Monoclinic RhSb3Se3S5 from first principles

This crystal was modelled from RhSb3S8 (R-3m) by replacing 37.5% of the S by Se in an ordered pattern.

VASP relaxed the cell in r2SCAN+D3(BJ), with PBE PAW potentials (S, Se, Rh_pv, Sb), a 450 eV cutoff, Gaussian smearing of 0.1 eV. That geometry also served for the hybrid HSE06+D3(BJ) (VASP).

Computing times, on virtual CPUs of a shared Intel Xeon server
Method | k-points | One run
r2SCAN+D3(BJ) (VASP) | 5×5×5 | not given
r2SCAN+D3(BJ) (GPAW) | 5×5×5 | 5.7 min on 8 CPUs
rMS-RPBEl (VASP) | 5×5×5 | not given
LAK (VASP) | 5×5×5 | not given
HSE06+D3(BJ) (VASP) | 6×6×6 | not given
One run is the wall time to compute the 12-atom cell from scratch, at fixed geometry with those k-points, plus any analysis of its bands, orbitals and charges, which differs between methods. HSE06+D3(BJ) (VASP) takes its exact exchange from every second k-point along each axis.

The formation energy's elemental references include the S8 molecule. HSE06+D3(BJ) tends to make a metal's bands too wide and its moments too large, so a GGA is often nearer to measurement. The density of states is a broadened average over interpolated bands, and can be 20% or more from the value at the Fermi level itself.

{"space_group": "Cm (No. 8)", "abc_angstrom": [12.547, 7.336, 7.323], "angles": [90, 124.84, 90], "sites": [["Se", "2a", 0.7658, 0, 0.2392], ["Se", "2a", 0.2362, 0, 0.7586], ["S", "4b", 0.4996, 0.2684, 0.2308], ["S", "4b", 0.002, 0.2316, 0.7696], ["Se", "2a", 0.7571, 0, 0.7737], ["S", "2a", 0.2357, 0, 0.2319], ["Rh", "2a", 0.0013, 0, 0.002], ["Sb", "2a", 0.5006, 0, 0.9993], ["Sb", "4b", 0.2501, 0.2481, 0.4972]]}

Property | Method and value
Formation energy (eV/atom) | r2SCAN+D3(BJ) gives −0.331
Volume per atom (Å³) | r2SCAN+D3(BJ) gives 23.05
Density of states within 0.4 eV of E_F (states/eV per atom) | r2SCAN+D3(BJ) gives 0.38, HSE06+D3(BJ) gives 0.31

It has no band gap in r2SCAN+D3(BJ), and the states at the Fermi level are mainly S p and Sb s. It has none in HSE06+D3(BJ) either.

Its r2SCAN+D3(BJ) energy of mixing from RhSb3S8 and RhSb3Se8 in the R-3m structure is +5 meV/atom.